Relaxed structures: Sr2HfTiO6

One point defect at a time was put into Sr2HfTiO6: Ti vacancy; Hf-on-Ti antisite; Sr vacancy. The perfect cell has 40 atoms. Its lattice was held, and the atoms relaxed.

A neutral Ti vacancy in Sr2HfTiO6 (I4/m), 40-atom cell, spin-polarized, relaxed in PBEsol:
{"group": "I4/m", "cell": {"a": 7.918, "c": 16.1}, "sites": [["Hf", "4c", 0, 0.5, 0], ["Hf", "4e", 0, 0, 0.2555], ["O", "4e", 0, 0, 0.1304], ["O", "4e", 0, 0, 0.3808], ["O", "8g", 0, 0.5, 0.1286], ["O", "8h", 0.0341, 0.7479, 0], ["O", "8h", 0.0399, 0.7573, 0.5], ["O", "16i", 0.0466, 0.2577, 0.2526], ["Sr", "16i", 0.2356, 0.2395, 0.1214], ["Ti", "2b", 0, 0, 0.5], ["Ti", "4d", 0, 0.5, 0.25]]}

A neutral Hf-on-Ti antisite in Sr2HfTiO6 (I4/m), 40-atom cell, relaxed in PBEsol:
{"group": "I4/m", "cell": {"a": 7.918, "c": 16.1}, "sites": [["Hf", "2a", 0, 0, 0], ["Hf", "4c", 0, 0.5, 0], ["Hf", "4e", 0, 0, 0.2513], ["O", "4e", 0, 0, 0.1262], ["O", "4e", 0, 0, 0.3791], ["O", "8g", 0, 0.5, 0.1284], ["O", "8h", 0.0519, 0.7571, 0.5], ["O", "8h", 0.0609, 0.7496, 0], ["O", "16i", 0.0423, 0.2569, 0.2514], ["Sr", "16i", 0.2465, 0.7528, 0.3733], ["Ti", "2b", 0, 0, 0.5], ["Ti", "4d", 0, 0.5, 0.25]]}

A neutral Sr vacancy in Sr2HfTiO6 (I4/m), 40-atom cell, spin-polarized, relaxed in PBEsol:
{"group": "I-4", "cell": {"a": 7.918, "c": 16.1}, "sites": [["Hf", "8g", 0.2437, 0.2457, 0.3772], ["O", "8g", 0.0038, 0.2135, 0.1273], ["O", "8g", 0.004, 0.72, 0.8727], ["O", "8g", 0.0096, 0.7071, 0.3757], ["O", "8g", 0.0104, 0.2292, 0.6332], ["O", "8g", 0.2377, 0.761, 0.9958], ["O", "8g", 0.2403, 0.2525, 0.2478], ["Sr", "2a", 0, 0, 0], ["Sr", "2c", 0, 0.5, 0.25], ["Sr", "2d", 0, 0.5, 0.75], ["Sr", "4e", 0, 0, 0.2465], ["Sr", "4f", 0, 0.5, 0.5019], ["Ti", "8g", 0.2482, 0.7498, 0.3757]]}
